Relaxed structures: SrZrO3

In SrZrO3, every Sr atom was replaced by Ca, Ba or Pb. Each began in the structure of SrZrO3, and the atoms and the lattice relaxed within its symmetry.

BaZrO3 (Pm-3m), held on the lattice of SrZrO3, relaxed in PBEsol (Quantum ESPRESSO):
{"group": "Pm-3m", "cell": {"a": 4.13}, "sites": [["Ba", "1b", 0.5, 0.5, 0.5], ["O", "3d", 0, 0, 0.5], ["Zr", "1a", 0, 0, 0]]}
